Relaxed structures: WTiSn2S8

In WTiSn2S8, every S atom was replaced by Se or Te. Each began in the structure of WTiSn2S8, and the atoms and the lattice relaxed within its symmetry.

WTiSn2S8 (C2/m), relaxed in PBEsol (GPAW):
{"group": "C2/m", "cell": {"a": 12.323, "b": 7.402, "c": 6.767, "beta": 122.75}, "sites": [["S", "4i", 0.2301, 0, 0.2137], ["S", "4i", 0.2337, 0, 0.7505], ["S", "8j", 0.0003, 0.2347, 0.7538], ["Sn", "4f", 0.25, 0.25, 0.5], ["Ti", "2c", 0, 0, 0.5], ["W", "2a", 0, 0, 0]]}

WTiSn2Se8 (C2/m), relaxed in PBEsol (GPAW):
{"group": "C2/m", "cell": {"a": 12.845, "b": 7.813, "c": 6.908, "beta": 121.92}, "sites": [["Se", "4i", 0.2294, 0, 0.2027], ["Se", "4i", 0.2344, 0, 0.7627], ["Se", "8j", 0.0015, 0.2397, 0.7532], ["Sn", "4f", 0.25, 0.25, 0.5], ["Ti", "2c", 0, 0, 0.5], ["W", "2a", 0, 0, 0]]}

WTiSn2Te8 (C2/m), relaxed in PBEsol (GPAW):
{"group": "C2/m", "cell": {"a": 13.625, "b": 8.627, "c": 7.166, "beta": 120.57}, "sites": [["Sn", "4f", 0.25, 0.25, 0.5], ["Te", "4i", 0.2288, 0, 0.197], ["Te", "4i", 0.2399, 0, 0.7753], ["Te", "8j", 0.0036, 0.2398, 0.7535], ["Ti", "2c", 0, 0, 0.5], ["W", "2a", 0, 0, 0]]}

WTiSn2Se8 (C2/m), held on the lattice of WTiSn2S8, relaxed in r2SCAN (VASP):
{"group": "C2/m", "cell": {"a": 12.491, "b": 7.459, "c": 6.915, "beta": 123.31}, "sites": [["Se", "4i", 0.2395, 0, 0.2147], ["Se", "4i", 0.2434, 0, 0.7715], ["Se", "8j", 0.007, 0.2498, 0.7589], ["Sn", "4f", 0.25, 0.25, 0.5], ["Ti", "2c", 0, 0, 0.5], ["W", "2a", 0, 0, 0]]}

WTiSn2Se8 (C2/m), held on the lattice of WTiSn2S8, relaxed in PBEsol (GPAW):
{"group": "C2/m", "cell": {"a": 12.323, "b": 7.402, "c": 6.767, "beta": 122.75}, "sites": [["Se", "4i", 0.2403, 0, 0.2065], ["Se", "4i", 0.2442, 0, 0.7814], ["Se", "8j", 0.009, 0.2537, 0.7599], ["Sn", "4f", 0.25, 0.25, 0.5], ["Ti", "2c", 0, 0, 0.5], ["W", "2a", 0, 0, 0]]}
